Relaxed structures: HfTiO4

A uniaxial stress strained HfTiO4 along [100]. Positive strain is tensile. Indices refer to the conventional cell of the ordered crystal (P21). The atoms and the rest of the lattice relaxed, so that the only stress is the imposed one.

HfTiO4 (P21), -1% uniaxial strain along [100], relaxed in PBE (VASP):
{"group": "P2_1", "cell": {"a": 4.956, "b": 5.078, "c": 5.191, "beta": 99.25}, "sites": [["Hf", "2a", 0.2808, 0.0404, 0.9588], ["O", "2a", 0.0591, 0.1827, 0.5871], ["O", "2a", 0.0827, 0.3442, 0.1048], ["O", "2a", 0.4419, 0.7351, 0.7155], ["O", "2a", 0.4483, 0.7552, 0.2332], ["Ti", "2a", 0.2743, 0.4424, 0.4637]]}

HfTiO4 (P21), -0.5% uniaxial strain along [100], relaxed in PBE (VASP):
{"group": "P2_1", "cell": {"a": 4.981, "b": 5.069, "c": 5.191, "beta": 99.44}, "sites": [["Hf", "2a", 0.2804, 0.0405, 0.9586], ["O", "2a", 0.0586, 0.1846, 0.5883], ["O", "2a", 0.0817, 0.3427, 0.1061], ["O", "2a", 0.4427, 0.7354, 0.7152], ["O", "2a", 0.449, 0.7546, 0.2327], ["Ti", "2a", 0.2743, 0.4423, 0.4637]]}

HfTiO4 (P21), +0.5% uniaxial strain along [100], relaxed in PBE (VASP):
{"group": "P2_1", "cell": {"a": 5.031, "b": 5.053, "c": 5.188, "beta": 99.83}, "sites": [["Hf", "2a", 0.2796, 0.0406, 0.9582], ["O", "2a", 0.058, 0.1877, 0.5902], ["O", "2a", 0.08, 0.3403, 0.1081], ["O", "2a", 0.4442, 0.736, 0.7148], ["O", "2a", 0.4505, 0.7535, 0.2317], ["Ti", "2a", 0.2741, 0.4419, 0.4638]]}

HfTiO4 (P21), +1% uniaxial strain along [100], relaxed in PBE (VASP):
{"group": "P2_1", "cell": {"a": 5.056, "b": 5.046, "c": 5.187, "beta": 100.03}, "sites": [["Hf", "2a", 0.2792, 0.0407, 0.958], ["O", "2a", 0.0578, 0.1892, 0.591], ["O", "2a", 0.0793, 0.3392, 0.109], ["O", "2a", 0.4448, 0.7363, 0.7146], ["O", "2a", 0.4512, 0.753, 0.2312], ["Ti", "2a", 0.2741, 0.4417, 0.4638]]}

HfTiO4 (P21), +1% uniaxial strain along [100], other dimensions held, relaxed in PBE (VASP):
{"group": "P2_1", "cell": {"a": 5.056, "b": 5.061, "c": 5.191, "beta": 99.73}, "sites": [["Hf", "2a", 0.279, 0.0407, 0.9584], ["O", "2a", 0.0582, 0.1895, 0.5916], ["O", "2a", 0.0792, 0.339, 0.1096], ["O", "2a", 0.4455, 0.7363, 0.7138], ["O", "2a", 0.4516, 0.7534, 0.2302], ["Ti", "2a", 0.274, 0.4412, 0.464]]}
